Tetragonal Sn3Pb5O8 from first principles

This crystal was built from PbO (P4/nmm) by replacing 37.5% of the Pb by Ba in an ordered pattern, then replacing Ba by Sn.

Method
We optimised the atoms and lattice with plane-wave r2SCAN in VASP, keeping the symmetry. We then ran the hybrid HSE06 (VASP) on the result. For comparison we relaxed it with PBEsol (VASP).

Computing times, on virtual CPUs of a shared Intel Xeon server
Method | k-points | One run
r2SCAN (VASP) | 4×4×4 | 3.7 min on 4 CPUs
PBEsol (VASP) | 4×4×4 | 3.8 min on 2 CPUs
rSCAN (VASP) | 4×4×4 | 5.3 min on 2 CPUs
TASK (VASP) | 4×4×4 | 12 min on 4 CPUs
DD-r2SCANH (VASP) | 2×2×2 | 2.7 min on 16 CPUs
HSE06 (VASP) | 2×2×2 | 5.4 min on 12 CPUs
One run is the wall time to compute the 16-atom cell from scratch, at fixed geometry with those k-points, plus any analysis of its bands, orbitals and charges, which differs between methods. One run of DD-r2SCANH (VASP) leaves out the run for its permittivity. Semilocal runs correct the energies, forces and stresses of HSE06 (VASP) for a coarse k-mesh, and a single run's time leaves them out.

The cell's proportions changed by 30% as it relaxed. Spin-orbit coupling is left out of the properties listed below, though the crystal holds Pb. Optical values are for the mean permittivity over polarisations, from direct transitions, broadened by 0.1 eV or more, and lack excitons, local fields and phonons. They have a k-mesh of their own (6×6×6), which can leave them a few per cent off. For HSE06 they come from the transitions of r2SCAN, all moved by the difference between the direct gaps, which can jump by a few tenths of an eV where that gap changes its k-point or its bands. The onset of absorption is not the band gap. In tests on known crystals, it was typically 23% too low in PBEsol and 8% too low in r2SCAN, but 9% too high with the hybrid HSE06. The HSE06 k-mesh is coarse, which can put its gap about 0.05 eV off.

Structure
data_Sn3Pb5O8
_symmetry_space_group_name_H-M 'I4mm'
_symmetry_Int_Tables_number 107
_cell_length_a 7.829
_cell_length_b 7.829
_cell_length_c 10.273
_cell_angle_alpha 90
_cell_angle_beta 90
_cell_angle_gamma 90
loop_
_atom_site_label
_atom_site_fract_x
_atom_site_fract_y
_atom_site_fract_z
O1 0 0.247 0.9909
O2 0 0.2583 0.4994
Sn1 0 0 0.8888
Pb1 0 0 0.3838
Sn2 0 0.5 0.3934
Pb2 0.2487 0.2487 0.1198

Stability
At 0 K, the machine-learned potential SevenNet-l3i5 finds no imaginary vibration at the zone centre.

Properties
Property | Method and value
Band gap (eV) | r2SCAN gives 1.14, HSE06 gives 1.48, PBEsol gives 0.63
Formation energy (eV/atom) | r2SCAN gives −1.339, PBEsol gives −1.249
Volume per atom (Å³) | r2SCAN gives 19.68, PBEsol gives 18.84
Onset of strong absorption (10 per μm), in eV | r2SCAN gives 3.01, HSE06 gives 3.31, PBEsol gives 2.56

In r2SCAN the valence edge is mainly O p and Sn s; the conduction edge is mainly Pb p and Sn p. TASK in the program VASP disagrees on the band gap, giving 1.94 eV.